Computed properties of Al8AsPS4 (Amm2)

This crystal was built from Sc4AsS2 (Cmcm) by replacing 50% of the As by P in an ordered pattern, then replacing Sc by Al.

How was it computed?
The geometry is from r2SCAN (VASP, 500 eV cutoff) under symmetry constraints. Values from PBEsol (VASP) and the machine-learned potential MACE-MPA-0 follow a separate relaxation.

Computing times, on virtual CPUs of a shared Intel Xeon server
Method | k-points | One run
r2SCAN (VASP) | 9×9×3 | 4.8 min on 4 CPUs
PBEsol (VASP) | 9×9×3 | 2.9 min on 2 CPUs
MACE-MPA-0 | n/a | under 1 s on 1 CPU
One run is the wall time to compute the 14-atom cell from scratch, at fixed geometry with those k-points, plus any analysis of its bands, orbitals and charges, which differs between methods.

An atom moved by 2.0 Å as the cell relaxed, so its bonds may not be those that it was built with. A machine-learned potential finds that this structure, once disturbed, distorts and gains at least 62 meV per atom. The formation energy's elemental references include orthorhombic P and the S8 molecule. The density of states is a broadened average over interpolated bands, and can be 20% or more from the value at the Fermi level itself.

Where are the atoms?
data_Al8AsPS4
_symmetry_space_group_name_H-M 'Amm2'
_symmetry_Int_Tables_number 38
_cell_length_a 13.384
_cell_length_b 3.485
_cell_length_c 12.29
_cell_angle_alpha 90
_cell_angle_beta 90
_cell_angle_gamma 90
loop_
_atom_site_label
_atom_site_fract_x
_atom_site_fract_y
_atom_site_fract_z
S1 0.2592 0 0.4106
S2 0.1373 0 0.7031
Al1 0.3346 0 0.0038
Al2 0.5 0 0.2998
Al3 0 0 0.5934
Al4 0.1058 0 0.3287
Al5 0.3913 0 0.6669
P1 0.5 0 0.9279
As1 0 0 0.9526

What does the calculation predict?
Property | r2SCAN | PBEsol | MACE-MPA-0
Formation energy (eV/atom) | −0.440 | −0.367 | −0.378
Volume per atom (Å³) | 20.47 | 19.69 | 21.12
Density of states within 0.4 eV of E_F (states/eV per atom) | 0.21 | 0.23 | n/a

It has no band gap in r2SCAN.

What is known of its stability?
At 0 K, MACE-MPA-0 finds it unstable, with imaginary vibration at the zone centre (down to 48i cm⁻¹).